Crystal record: Ga2B2AsPSb2 (C2)

This crystal was modelled from GaAlPSb (I212121; itself made from GaP by substitution) by replacing Al by B, then replacing 50% of the P by As in an ordered pattern.

Structure relaxed by HSE06 in our DFT code. Relaxed separately: r2SCAN (our DFT code) and the machine-learned potential PET-OMat-S+D3(BJ).

Computing times, on virtual CPUs of a shared AMD EPYC server
Method | k-points | One run
HSE06 (our DFT code) | 7×7×7 | 81 s on 6 CPUs
r2SCAN (our DFT code) | 7×7×7 | 2 min on 1 CPU
revTPSS (VASP) | 7×7×7 | not given
MS-PBEl (VASP) | 7×7×7 | not given
B3PW91 (VASP) | 3×3×3 | not given
PET-OMat-S+D3(BJ) | n/a | under 1 s on 1 CPU
One run is the wall time to compute the 8-atom cell from scratch, at fixed geometry with those k-points, plus any analysis of its bands, orbitals and charges, which differs between methods. Semilocal runs correct the energies, forces and stresses of B3PW91 (VASP) for a coarse k-mesh, and a single run's time leaves them out.

Spin-orbit coupling is left out of the properties listed below, though the crystal holds Sb. The formation energy's elemental references include orthorhombic P.

The crystal is monoclinic (C2). Its primitive cell in POSCAR format:
Ga2B2AsPSb2
1.0
-2.6724 2.733 5.269
2.7242 -2.733 5.2955
2.6724 2.733 -5.269
B As P Ga Sb
2 1 1 2 2
Direct
0.3691 0.622 0.769
0.147 0.878 0.2472
0.0559 0.25 0.3059
0.4438 0.75 0.1938
0.854 0.106 0.7332
0.6272 0.394 0.248
0.2515 0.9489 0.7005
0.7515 0.5511 0.8026

Method | Band gap (eV) | Formation energy (eV/atom) | Volume per atom (Å³) | Bulk modulus (GPa)
HSE06 | 0.83 | −0.012 | 19.48 | n/a
r2SCAN | 0.50 | −0.009 | 19.58 | n/a
PET-OMat-S+D3(BJ) | n/a | 0.071 | 19.42 | 85

In HSE06 the gap is indirect. The hybrid B3PW91 in the program VASP disagrees on the band gap, giving 1.27 eV. Local-orbital PBEsol in the program CP2K disagrees on the band gap, giving 0.20 eV.

At 0 K, HSE06 finds no imaginary vibration at the zone centre. Its HSE06 energy of mixing from GaBPSb and GaBAsSb in the I212121 structure is −3 meV/atom.